Relaxed structures: W2Mo2Se3Te5

Hydrostatic pressure was applied to W2Mo2Se3Te5. The atoms and the lattice relaxed at each pressure.

W2Mo2Se3Te5 (Cm), relaxed in r2SCAN+rVV10 (VASP):
{"group": "Cm", "cell": {"a": 28.328, "b": 3.456, "c": 5.981, "beta": 102.15}, "sites": [["Mo", "2a", 0.1252, 0.5, 0.9519], ["Mo", "2a", 0.3707, 0, 0.0379], ["Se", "2a", 0.0669, 0, 0.7344], ["Se", "2a", 0.3126, 0, 0.6454], ["Se", "2a", 0.3127, 0.5, 0.146], ["Te", "2a", 0.0596, 0.5, 0.2257], ["Te", "2a", 0.1905, 0.5, 0.3561], ["Te", "2a", 0.1928, 0, 0.8616], ["Te", "2a", 0.4369, 0, 0.7688], ["Te", "2a", 0.4371, 0.5, 0.2706], ["W", "2a", 0.125, 0, 0.4665], ["W", "2a", 0.37, 0.5, 0.5352]]}

W2Mo2Se3Te5 (Cm), relaxed in rev-vdW-DF2 (VASP):
{"group": "Cm", "cell": {"a": 28.091, "b": 3.449, "c": 5.969, "beta": 102.22}, "sites": [["Mo", "2a", 0.1251, 0.5, 0.9518], ["Mo", "2a", 0.3707, 0, 0.0376], ["Se", "2a", 0.0656, 0, 0.7333], ["Se", "2a", 0.3114, 0, 0.6447], ["Se", "2a", 0.3116, 0.5, 0.1445], ["Te", "2a", 0.0583, 0.5, 0.2242], ["Te", "2a", 0.1917, 0.5, 0.3571], ["Te", "2a", 0.194, 0, 0.8629], ["Te", "2a", 0.4383, 0, 0.7702], ["Te", "2a", 0.4384, 0.5, 0.2718], ["W", "2a", 0.125, 0, 0.4663], ["W", "2a", 0.37, 0.5, 0.5355]]}

W2Mo2Se3Te5 (Cm), at 2 GPa, relaxed in r2SCAN+rVV10 (VASP):
{"group": "Cm", "cell": {"a": 27.543, "b": 3.429, "c": 5.936, "beta": 102.4}, "sites": [["Mo", "2a", 0.1249, 0.5, 0.9515], ["Mo", "2a", 0.3707, 0, 0.0375], ["Se", "2a", 0.0647, 0, 0.7323], ["Se", "2a", 0.3107, 0, 0.6437], ["Se", "2a", 0.311, 0.5, 0.144], ["Te", "2a", 0.0576, 0.5, 0.2239], ["Te", "2a", 0.1924, 0.5, 0.3579], ["Te", "2a", 0.1948, 0, 0.8638], ["Te", "2a", 0.4391, 0, 0.7705], ["Te", "2a", 0.4392, 0.5, 0.2728], ["W", "2a", 0.1249, 0, 0.4668], ["W", "2a", 0.37, 0.5, 0.5354]]}

W2Mo2Se3Te5 (Cm), at 2 GPa, relaxed in rev-vdW-DF2 (VASP):
{"group": "Cm", "cell": {"a": 27.378, "b": 3.421, "c": 5.92, "beta": 102.44}, "sites": [["Mo", "2a", 0.1248, 0.5, 0.9515], ["Mo", "2a", 0.3708, 0, 0.0373], ["Se", "2a", 0.0634, 0, 0.7313], ["Se", "2a", 0.3096, 0, 0.6431], ["Se", "2a", 0.31, 0.5, 0.1425], ["Te", "2a", 0.0565, 0.5, 0.2225], ["Te", "2a", 0.1936, 0.5, 0.3588], ["Te", "2a", 0.1958, 0, 0.8651], ["Te", "2a", 0.4403, 0.5, 0.274], ["Te", "2a", 0.4404, 0, 0.7718], ["W", "2a", 0.1249, 0, 0.4666], ["W", "2a", 0.3699, 0.5, 0.5357]]}

W2Mo2Se3Te5 (Cm), at 4 GPa, relaxed in r2SCAN+rVV10 (VASP):
{"group": "Cm", "cell": {"a": 27.07, "b": 3.405, "c": 5.893, "beta": 102.52}, "sites": [["Mo", "2a", 0.1248, 0.5, 0.9513], ["Mo", "2a", 0.3708, 0, 0.0372], ["Se", "2a", 0.0632, 0, 0.7309], ["Se", "2a", 0.3095, 0, 0.6427], ["Se", "2a", 0.3099, 0.5, 0.1427], ["Te", "2a", 0.0563, 0.5, 0.2227], ["Te", "2a", 0.1936, 0.5, 0.3589], ["Te", "2a", 0.196, 0, 0.8653], ["Te", "2a", 0.4405, 0.5, 0.2742], ["Te", "2a", 0.4406, 0, 0.7715], ["W", "2a", 0.1248, 0, 0.4667], ["W", "2a", 0.37, 0.5, 0.5356]]}

W2Mo2Se3Te5 (Cm), at 4 GPa, relaxed in rev-vdW-DF2 (VASP):
{"group": "Cm", "cell": {"a": 26.939, "b": 3.396, "c": 5.877, "beta": 102.56}, "sites": [["Mo", "2a", 0.1247, 0.5, 0.9512], ["Mo", "2a", 0.3708, 0, 0.0372], ["Se", "2a", 0.0621, 0, 0.7297], ["Se", "2a", 0.3084, 0, 0.6422], ["Se", "2a", 0.3088, 0.5, 0.1412], ["Te", "2a", 0.0553, 0.5, 0.2212], ["Te", "2a", 0.1948, 0.5, 0.3598], ["Te", "2a", 0.197, 0, 0.8665], ["Te", "2a", 0.4416, 0.5, 0.2757], ["Te", "2a", 0.4417, 0, 0.7729], ["W", "2a", 0.1249, 0, 0.4665], ["W", "2a", 0.3699, 0.5, 0.5359]]}

W2Mo2Se3Te5 (Cm), at 8 GPa, relaxed in r2SCAN+rVV10 (VASP):
{"group": "Cm", "cell": {"a": 26.462, "b": 3.362, "c": 5.818, "beta": 102.66}, "sites": [["Mo", "2a", 0.1246, 0.5, 0.951], ["Mo", "2a", 0.3708, 0, 0.0371], ["Se", "2a", 0.0612, 0, 0.7288], ["Se", "2a", 0.3079, 0, 0.6414], ["Se", "2a", 0.3083, 0.5, 0.1407], ["Te", "2a", 0.0547, 0.5, 0.2208], ["Te", "2a", 0.1954, 0.5, 0.3604], ["Te", "2a", 0.1976, 0, 0.8672], ["Te", "2a", 0.4423, 0.5, 0.2767], ["Te", "2a", 0.4425, 0, 0.7732], ["W", "2a", 0.1248, 0, 0.4667], ["W", "2a", 0.3699, 0.5, 0.5359]]}

W2Mo2Se3Te5 (Cm), at 8 GPa, relaxed in rev-vdW-DF2 (VASP):
{"group": "Cm", "cell": {"a": 26.376, "b": 3.352, "c": 5.8, "beta": 102.66}, "sites": [["Mo", "2a", 0.1245, 0.5, 0.9509], ["Mo", "2a", 0.3708, 0, 0.0366], ["Se", "2a", 0.0601, 0, 0.728], ["Se", "2a", 0.3068, 0, 0.6407], ["Se", "2a", 0.3074, 0.5, 0.1394], ["Te", "2a", 0.0538, 0.5, 0.2198], ["Te", "2a", 0.1965, 0.5, 0.3613], ["Te", "2a", 0.1986, 0, 0.8685], ["Te", "2a", 0.4432, 0.5, 0.2775], ["Te", "2a", 0.4436, 0, 0.7742], ["W", "2a", 0.1248, 0, 0.4668], ["W", "2a", 0.3698, 0.5, 0.5363]]}
